Relaxed structures: Sb2S3

One point defect at a time was put into Sb2S3: S vacancy (3-fold site); S vacancy (6-fold site). The perfect cell has 35 atoms. Its lattice was held, and the atoms relaxed.

A neutral S vacancy (3-fold site) in Sb2S3 (R-3m), 35-atom cell, relaxed in PBE+D3(BJ) (VASP):
{"group": "R3", "cell": {"a": 10.264, "c": 27.165}, "sites": [["S", "3a", 0, 0, 0.6403], ["S", "3a", 0, 0, 0.8578], ["S", "9b", 0.0434, 0.2362, 0.5239], ["S", "9b", 0.0473, 0.239, 0.3098], ["S", "9b", 0.0492, 0.2394, 0.7393], ["S", "9b", 0.1421, 0.7171, 0.0728], ["S", "9b", 0.1445, 0.7118, 0.8562], ["S", "9b", 0.1493, 0.7184, 0.6428], ["Sb", "3a", 0, 0, 0.2589], ["Sb", "3a", 0, 0, 0.4579], ["Sb", "9b", 0.0459, 0.2228, 0.1243], ["Sb", "9b", 0.0474, 0.2374, 0.9236], ["Sb", "9b", 0.1426, 0.7127, 0.2547], ["Sb", "9b", 0.1439, 0.7144, 0.4573]]}

A neutral S vacancy (6-fold site) in Sb2S3 (R-3m), 35-atom cell, relaxed in PBE+D3(BJ) (VASP):
{"group": "R-3", "cell": {"a": 10.264, "c": 27.165}, "sites": [["S", "6c", 0, 0, 0.2164], ["S", "18f", 0.0248, 0.2442, 0.4467], ["S", "18f", 0.045, 0.2332, 0.879], ["S", "18f", 0.0459, 0.2324, 0.6675], ["Sb", "6c", 0, 0, 0.3945], ["Sb", "18f", 0.0394, 0.2041, 0.0664], ["Sb", "18f", 0.0658, 0.2409, 0.2689]]}
